Relaxed structures: Cu8Si

Films of Cu8Si with (100) faces were cut to different thicknesses. Each has the bulk's composition, and bare surfaces. The in-plane lattice was held at the bulk's, and all atoms relaxed.

Cu8Si (I4/mmm), relaxed in r2SCAN+D3(BJ)-ATM:
{"group": "I4/mmm", "cell": {"a": 7.51, "c": 3.634}, "sites": [["Cu", "8h", 0.165, 0.165, 0.5], ["Cu", "8i", 0, 0.332, 0], ["Si", "2a", 0, 0, 0]]}

The (100) surface of Cu8Si (I4/mmm), 3.8 Å film, relaxed in r2SCAN:
9
Lattice="7.5372 0 0 0 3.6486 0 0 0 15.5255" pbc="T T F"
Cu 0 0 6.585
Cu 2.523 0 6.586
Cu 5.014 0 6.586
Cu 1.258 1.824 7.763
Si 3.769 1.824 7.763
Cu 6.279 1.824 7.763
Cu 0 0 8.94
Cu 2.523 0 8.94
Cu 5.014 0 8.94

The (100) surface of Cu8Si (I4/mmm), 3.8 Å film, relaxed in PBEsol:
9
Lattice="7.5219 0 0 0 3.6279 0 0 0 15.5255" pbc="T T F"
Cu 0 0 6.584
Cu 2.519 0 6.582
Cu 5.003 0 6.582
Cu 1.255 1.814 7.763
Si 3.761 1.814 7.763
Cu 6.267 1.814 7.763
Cu 0 0 8.941
Cu 2.519 0 8.943
Cu 5.003 0 8.943

The (100) surface of Cu8Si (I4/mmm), 7.5 Å film, relaxed in r2SCAN:
18
Lattice="7.5372 0 0 0 3.6486 0 0 0 19.2865" pbc="T T F"
Cu 2.521 0 6.615
Cu 5.017 0 6.615
Cu 0 0 6.679
Si 3.769 1.824 7.591
Cu 1.271 1.824 7.727
Cu 6.266 1.824 7.727
Cu 2.519 0 9.041
Cu 5.018 0 9.041
Cu 0 0 9.122
Cu 1.249 1.824 10.246
Cu 3.769 1.824 10.164
Cu 6.288 1.824 10.246
Cu 2.497 0 11.559
Cu 5.04 0 11.559
Si 0 0 11.696
Cu 3.769 1.824 12.608
Cu 1.248 1.824 12.672
Cu 6.289 1.824 12.672

The (100) surface of Cu8Si (I4/mmm), 7.5 Å film, relaxed in PBEsol:
18
Lattice="7.5219 0 0 0 3.6279 0 0 0 19.2865" pbc="T T F"
Cu 2.515 0 6.617
Cu 5.007 0 6.617
Cu 0 0 6.672
Si 3.761 1.814 7.607
Cu 1.266 1.814 7.73
Cu 6.256 1.814 7.73
Cu 2.513 0 9.044
Cu 5.009 0 9.044
Cu 0 0 9.114
Cu 1.248 1.814 10.243
Cu 3.761 1.814 10.173
Cu 6.274 1.814 10.243
Cu 2.495 0 11.556
Cu 5.027 0 11.556
Si 0 0 11.679
Cu 3.761 1.814 12.614
Cu 1.246 1.814 12.67
Cu 6.276 1.814 12.67

The (100) surface of Cu8Si (I4/mmm), 11.3 Å film, relaxed in r2SCAN:
27
Lattice="7.5372 0 0 0 3.6486 0 0 0 23.0475" pbc="T T F"
Cu 0 0 6.631
Cu 2.527 0 6.602
Cu 5.01 0 6.602
Si 3.769 1.824 7.597
Cu 1.27 1.824 7.714
Cu 6.267 1.824 7.714
Cu 2.527 0 9.032
Cu 5.01 0 9.032
Cu 0 0 9.055
Cu 3.769 1.824 10.229
Cu 1.246 1.824 10.275
Cu 6.291 1.824 10.275
Si 0 0 11.524
Cu 2.505 0 11.524
Cu 5.032 0 11.524
Cu 1.246 1.824 12.772
Cu 3.769 1.824 12.819
Cu 6.291 1.824 12.772
Cu 0 0 13.993
Cu 2.527 0 14.015
Cu 5.01 0 14.015
Cu 1.27 1.824 15.334
Cu 6.267 1.824 15.334
Si 3.769 1.824 15.451
Cu 0 0 16.416
Cu 2.527 0 16.445
Cu 5.01 0 16.445

The (100) surface of Cu8Si (I4/mmm), 11.3 Å film, relaxed in PBEsol:
27
Lattice="7.5219 0 0 0 3.6279 0 0 0 23.0475" pbc="T T F"
Cu 0 0 6.634
Cu 2.522 0 6.608
Cu 5 0 6.608
Si 3.761 1.814 7.617
Cu 1.266 1.814 7.723
Cu 6.256 1.814 7.723
Cu 2.52 0 9.038
Cu 5.002 0 9.038
Cu 0 0 9.056
Cu 3.761 1.814 10.234
Cu 1.246 1.814 10.276
Cu 6.276 1.814 10.276
Si 0 0 11.524
Cu 2.502 0 11.524
Cu 5.02 0 11.524
Cu 1.246 1.814 12.772
Cu 3.761 1.814 12.814
Cu 6.276 1.814 12.772
Cu 0 0 13.992
Cu 2.52 0 14.009
Cu 5.002 0 14.009
Cu 1.266 1.814 15.325
Cu 6.256 1.814 15.325
Si 3.761 1.814 15.431
Cu 0 0 16.414
Cu 2.522 0 16.44
Cu 5 0 16.44

The (100) surface of Cu8Si (I4/mmm), 15.0 Å film, relaxed in r2SCAN+D3(BJ)-ATM:
36
Lattice="7.5102 0 0 0 3.6335 0 0 0 26.8084" pbc="T T F"
Cu 2.514 0 6.619
Cu 4.996 0 6.619
Cu 0 0 6.668
Si 3.755 1.817 7.601
Cu 1.267 1.817 7.756
Cu 6.243 1.817 7.756
Cu 2.513 0 9.044
Cu 4.997 0 9.044
Cu 0 0 9.086
Cu 3.755 1.817 10.202
Cu 1.241 1.817 10.295
Cu 6.269 1.817 10.295
Cu 2.495 0 11.524
Cu 5.015 0 11.524
Si 0 0 11.566
Cu 3.755 1.817 12.749
Cu 1.237 1.817 12.771
Cu 6.273 1.817 12.771
Cu 2.518 0 14.038
Cu 4.992 0 14.038
Cu 0 0 14.059
Si 3.755 1.817 15.242
Cu 1.26 1.817 15.285
Cu 6.25 1.817 15.285
Cu 2.514 0 16.513
Cu 4.996 0 16.513
Cu 0 0 16.606
Cu 3.755 1.817 17.722
Cu 1.242 1.817 17.764
Cu 6.268 1.817 17.764
Cu 2.488 0 19.053
Cu 5.022 0 19.053
Si 0 0 19.208
Cu 3.755 1.817 20.141
Cu 1.241 1.817 20.189
Cu 6.269 1.817 20.189
